Crystal record: BiSbAsP (P1)

This crystal was modelled from BiSbAs2 (Pm) by replacing 50% of the As by P in an ordered pattern.

Method
The geometry is from r2SCAN (VASP, 450 eV cutoff). Values from PBEsol (VASP) and the machine-learned potential MACE-MPA-0 follow a separate relaxation.

Computing times, on virtual CPUs of a shared AMD EPYC server
Method | k-points | One run
r2SCAN (VASP) | 7×7×7 | 5.1 min on 8 CPUs
PBEsol (VASP) | 7×7×7 | 2.8 min on 6 CPUs
MS-PBEl (VASP) | 7×7×7 | 4.8 min on 8 CPUs
LAK (VASP) | 7×7×7 | 7.8 min on 2 CPUs
HSE06 (VASP) | 6×6×6 | 55 min on 16 CPUs
MACE-MPA-0 | n/a | under 1 s on 1 CPU
One run is the wall time to compute the 8-atom cell from scratch, at fixed geometry with those k-points, plus any analysis of its bands, orbitals and charges, which differs between methods. HSE06 (VASP) takes its exact exchange from every second k-point along each axis.

The formation energy's elemental references include orthorhombic P.

Structure
The crystal is triclinic (P1). Its primitive cell in JSON:
{"lattice_angstrom": [[-4.385, 4.0709, 0.0435], [-4.3851, -4.0711, 0.0412], [3.851, 0.0017, 5.9152]], "species": ["P", "P", "As", "As", "Sb", "Sb", "Bi", "Bi"], "fractional": [[0.813, 0.8102, 0.5286], [0.0581, 0.5612, 0.0473], [0.3005, 0.3034, 0.5299], [0.5533, 0.0503, 0.0444], [0.2316, 0.7432, 0.485], [0.7467, 0.235, 0.4981], [0.9988, 0.9903, 0.9916], [0.4945, 0.5029, 0.0063]]}

Bi has 3 As at 2.81 to 3.27 and 3 P at 2.72 to 3.31 Å.

Properties
Formation energy (eV/atom): r2SCAN gives 0.045, PBEsol gives 0.033, MACE-MPA-0 gives 0.043
Volume per atom (Å³): r2SCAN gives 26.56, PBEsol gives 25.06, MACE-MPA-0 gives 27.08
Bulk modulus (GPa): MACE-MPA-0 gives 35

It has no band gap in r2SCAN. It has none in HSE06 either.

Stability
At 0 K, MACE-MPA-0 finds no imaginary vibration in a supercell of 64 atoms. In r2SCAN it is unstable against its elements.